Relaxed structures: La2Pt4Al3Sn

The amount of Zn in La2Pt4Al3Sn was varied, by putting it in place of one Al atom (4-fold site) in cells of 50 and 20 atoms. In each cell the atoms and the lattice relaxed.

La2Pt4Al3Sn (P-4m2), relaxed in PBEsol:
{"group": "P-4m2", "cell": {"a": 4.362, "c": 10.421}, "sites": [["Al", "1c", 0.5, 0.5, 0.5], ["Al", "2g", 0, 0.5, 0.8786], ["La", "2g", 0, 0.5, 0.2459], ["Pt", "1a", 0, 0, 0], ["Pt", "1b", 0.5, 0.5, 0], ["Pt", "2g", 0, 0.5, 0.6423], ["Sn", "1d", 0, 0, 0.5]]}

La2Pt4Al3Sn (P-4m2), relaxed in HSE06:
{"group": "P-4m2", "cell": {"a": 4.382, "c": 10.487}, "sites": [["Al", "1c", 0.5, 0.5, 0.5], ["Al", "2g", 0, 0.5, 0.879], ["La", "2g", 0, 0.5, 0.2478], ["Pt", "1a", 0, 0, 0], ["Pt", "1b", 0.5, 0.5, 0], ["Pt", "2g", 0, 0.5, 0.6419], ["Sn", "1d", 0, 0, 0.5]]}

Zn substituting for Al (4-fold site) in La2Pt4Al3Sn (P-4m2), 6.67% Zn, relaxed in r2SCAN:
{"group": "P-4", "cell": {"a": 9.902, "c": 10.338}, "sites": [["Al", "2g", 0, 0.5, 0.1188], ["Al", "4h", 0.1, 0.7993, 0.8841], ["Al", "4h", 0.2003, 0.5979, 0.4984], ["Al", "4h", 0.3004, 0.3992, 0.8819], ["La", "2g", 0, 0.5, 0.7549], ["La", "4h", 0.0992, 0.8015, 0.2455], ["La", "4h", 0.3004, 0.3986, 0.2449], ["Pt", "1a", 0, 0, 0], ["Pt", "1c", 0.5, 0.5, 0], ["Pt", "2g", 0, 0.5, 0.3583], ["Pt", "4h", 0.1004, 0.3007, 0.0004], ["Pt", "4h", 0.1027, 0.7943, 0.6454], ["Pt", "4h", 0.2002, 0.5985, 0.0006], ["Pt", "4h", 0.2997, 0.3997, 0.6422], ["Sn", "1d", 0.5, 0.5, 0.5], ["Sn", "4h", 0.0995, 0.298, 0.4998], ["Zn", "1b", 0, 0, 0.5]]}

Zn substituting for Al (4-fold site) in La2Pt4Al3Sn (P-4m2), 6.67% Zn, relaxed in PBEsol:
{"group": "P-4", "cell": {"a": 9.815, "c": 10.309}, "sites": [["Al", "2g", 0, 0.5, 0.1208], ["Al", "4h", 0.1, 0.7988, 0.8833], ["Al", "4h", 0.2001, 0.5983, 0.4988], ["Al", "4h", 0.3008, 0.3991, 0.8798], ["La", "2g", 0, 0.5, 0.7548], ["La", "4h", 0.0989, 0.8019, 0.2455], ["La", "4h", 0.3002, 0.3984, 0.2452], ["Pt", "1a", 0, 0, 0], ["Pt", "1c", 0.5, 0.5, 0], ["Pt", "2g", 0, 0.5, 0.3589], ["Pt", "4h", 0.1009, 0.3011, 0.0004], ["Pt", "4h", 0.1024, 0.7949, 0.6459], ["Pt", "4h", 0.2004, 0.5977, 0.0008], ["Pt", "4h", 0.2995, 0.3994, 0.6416], ["Sn", "1d", 0.5, 0.5, 0.5], ["Sn", "4h", 0.0991, 0.2973, 0.4998], ["Zn", "1b", 0, 0, 0.5]]}

Zn substituting for Al (4-fold site) in La2Pt4Al3Sn (P-4m2), 6.67% Zn, relaxed in HSE06:
{"group": "P-4", "cell": {"a": 9.916, "c": 10.276}, "sites": [["Al", "2g", 0, 0.5, 0.1182], ["Al", "4h", 0.0998, 0.7992, 0.8842], ["Al", "4h", 0.2004, 0.5976, 0.4981], ["Al", "4h", 0.3005, 0.3992, 0.8818], ["La", "2g", 0, 0.5, 0.7542], ["La", "4h", 0.0996, 0.801, 0.2456], ["La", "4h", 0.3005, 0.3987, 0.2456], ["Pt", "1a", 0, 0, 0], ["Pt", "1c", 0.5, 0.5, 0], ["Pt", "2g", 0, 0.5, 0.3587], ["Pt", "4h", 0.1007, 0.3005, 0.0004], ["Pt", "4h", 0.1032, 0.7935, 0.6446], ["Pt", "4h", 0.2004, 0.5983, 0.0004], ["Pt", "4h", 0.2996, 0.3996, 0.6412], ["Sn", "1d", 0.5, 0.5, 0.5], ["Sn", "4h", 0.0993, 0.2982, 0.4997], ["Zn", "1b", 0, 0, 0.5]]}

Zn substituting for Al (4-fold site) in La2Pt4Al3Sn (P-4m2), 16.7% Zn, relaxed in r2SCAN:
{"group": "I-42m", "cell": {"a": 6.236, "c": 20.808}, "sites": [["Al", "2b", 0, 0, 0.5], ["Al", "8i", 0.2488, 0.2488, 0.3092], ["La", "8i", 0.248, 0.248, 0.1271], ["Pt", "4d", 0, 0.5, 0.25], ["Pt", "4e", 0, 0, 0.2492], ["Pt", "8i", 0.244, 0.244, 0.4277], ["Sn", "4c", 0, 0.5, 0], ["Zn", "2a", 0, 0, 0]]}

Zn substituting for Al (4-fold site) in La2Pt4Al3Sn (P-4m2), 16.7% Zn, relaxed in PBEsol:
{"group": "I-42m", "cell": {"a": 6.188, "c": 20.699}, "sites": [["Al", "2b", 0, 0, 0.5], ["Al", "8i", 0.2485, 0.2485, 0.3097], ["La", "8i", 0.2477, 0.2477, 0.1272], ["Pt", "4d", 0, 0.5, 0.25], ["Pt", "4e", 0, 0, 0.2491], ["Pt", "8i", 0.2444, 0.2444, 0.4279], ["Sn", "4c", 0, 0.5, 0], ["Zn", "2a", 0, 0, 0]]}

Zn substituting for Al (4-fold site) in La2Pt4Al3Sn (P-4m2), 16.7% Zn, relaxed in HSE06:
{"group": "I-42m", "cell": {"a": 6.235, "c": 20.747}, "sites": [["Al", "2b", 0, 0, 0.5], ["Al", "8i", 0.2488, 0.2488, 0.3093], ["La", "8i", 0.2483, 0.2483, 0.1267], ["Pt", "4d", 0, 0.5, 0.25], ["Pt", "4e", 0, 0, 0.2491], ["Pt", "8i", 0.2431, 0.2431, 0.4279], ["Sn", "4c", 0, 0.5, 0], ["Zn", "2a", 0, 0, 0]]}
